Computed properties of Ge2NF (Pm)

This crystal was modelled from Sn2NF (Pm; itself made from SnO by substitution) by replacing Sn by Ge.

How was it computed?
VASP relaxed the cell in rev-vdW-DF2, with PBE PAW potentials (N, F, Ge_d), a 520 eV cutoff, Gaussian smearing of 0.1 eV.

Computing times, on virtual CPUs of a shared server
Method | k-points | One run
rev-vdW-DF2 (VASP) | 10×11×6 | 2.4 min on 2 CPUs
One run is the wall time to compute the 4-atom cell from scratch, at fixed geometry with those k-points, plus any analysis of its bands, orbitals and charges, which differs between methods.

An atom moved by 1.5 Å as the cell relaxed, so its bonds may not be those that it was built with. The cell's proportions changed by 72% as it relaxed. A machine-learned potential finds that this structure, once disturbed, distorts and gains at least 26 meV per atom. The density of states is a broadened average over interpolated bands, and can be 20% or more from the value at the Fermi level itself.

Where are the atoms?
The crystal is monoclinic (Pm). Its primitive cell in POSCAR format:
Ge2NF
1.0
4.7595 0 -0.3245
0 3.0448 0
-0.4502 0 4.4652
N F Ge
1 1 2
Direct
0.179 0 0.9532
0.7413 0.5 0.1659
0.4438 0 0.6887
0.1358 0.5 0.1922

What does the calculation predict?
Formation energy (eV/atom): rev-vdW-DF2 gives −0.619
Volume per atom (Å³): rev-vdW-DF2 gives 16.07
Density of states at E_F (states/eV per atom): rev-vdW-DF2 gives 0.14

It has no band gap in rev-vdW-DF2, and the states at the Fermi level are mainly Ge p, N p and Ge s.